YThNi4B4C2 (Cmmm)

This crystal was modelled from ThNi2B2C (I4/mmm) by replacing 50% of the Th by Y in an ordered pattern.

How was it computed?
Our DFT code relaxed the cell in r2SCAN, with our DFT code's soft PAW datasets, plane waves to 500 eV, Gaussian smearing of 0.1 eV. A copy was also relaxed with PBEsol (our DFT code) and the machine-learned potential SevenNet-0.

Computing times, on virtual CPUs of a shared Intel Xeon (Granite Rapids) server
Method | k-points | One run
r2SCAN (our DFT code) | 7×6×7 | 2.6 min on 1 CPU
r2SCAN (VASP) | 7×6×7 | not given
PBEsol (our DFT code) | 7×6×7 | 90 s on 1 CPU
r2SCAN (our DFT code, second run) | 7×6×7 | 86 s on 1 CPU
SevenNet-0 | n/a | under 1 s on 1 CPU
One run is the wall time to compute the 12-atom cell from scratch, at fixed geometry with those k-points, plus any analysis of its bands, orbitals and charges, which differs between methods.

The properties listed below are for a state with no moment on Ni. The formation energy's elemental references include diamond-cubic C. The density of states is a broadened average over interpolated bands, and can be 20% or more from the value at the Fermi level itself.

Where are the atoms?
The crystal is orthorhombic, Cmmm (No. 65), with a = 5.107 Å, b = 10.256 Å, c = 5.102 Å. Its sites are B 4j (0, 0.3540, 1/2), 4i (0, 0.1471, 0); C 2a (0, 0, 0), 2c (0, 1/2, 1/2); Ni 8m (1/4, 1/4, 0.252); Y 2d (0, 0, 1/2); Th 2b (0, 1/2, 0).

What is known of its stability?
At 0 K, PBEsol finds no imaginary vibration at the zone centre. Its r2SCAN energy of mixing from ThNi2B2C and YNi2B2C in the I4/mmm structure is +8 meV/atom.

What does the calculation predict?
Property | r2SCAN | PBEsol | SevenNet-0
Formation energy (eV/atom) | −0.553 | −0.540 | −0.538
Volume per atom (Å³) | 11.13 | 10.92 | 11.27
Bulk modulus (GPa) | n/a | 206 | 199
Density of states within 0.4 eV of E_F (states/eV per atom) | 0.46 | 0.46 | n/a
Shear modulus (GPa) | n/a | 75 | 56
Debye temperature from elasticity (K) | n/a | 465 | 405

It has no band gap in r2SCAN.